Relaxed structures: PtSn4

In PtSn4, every Pt atom was replaced by Pd, Ir or Au. Each began in the structure of PtSn4, and the atoms and the lattice relaxed within its symmetry.

PdSn4 (Ccce), relaxed in PBE (VASP):
{"group": "Ccce", "origin": 2, "cell": {"a": 6.54, "b": 11.668, "c": 6.53}, "sites": [["Pd", "4a", 0, 0.25, 0.25], ["Sn", "16i", 0.1689, 0.1246, 0.5794]]}

AuSn4 (Ccce), relaxed in PBE (VASP):
{"group": "Ccce", "origin": 2, "cell": {"a": 6.609, "b": 11.982, "c": 6.657}, "sites": [["Au", "4a", 0, 0.25, 0.25], ["Sn", "16i", 0.1633, 0.1201, 0.5825]]}

AuSn4 (Ccce), held on the lattice of PtSn4, relaxed in PBE (VASP):
{"group": "Ccce", "origin": 2, "cell": {"a": 6.538, "b": 11.585, "c": 6.532}, "sites": [["Au", "4a", 0, 0.25, 0.25], ["Sn", "16i", 0.16, 0.1189, 0.5838]]}
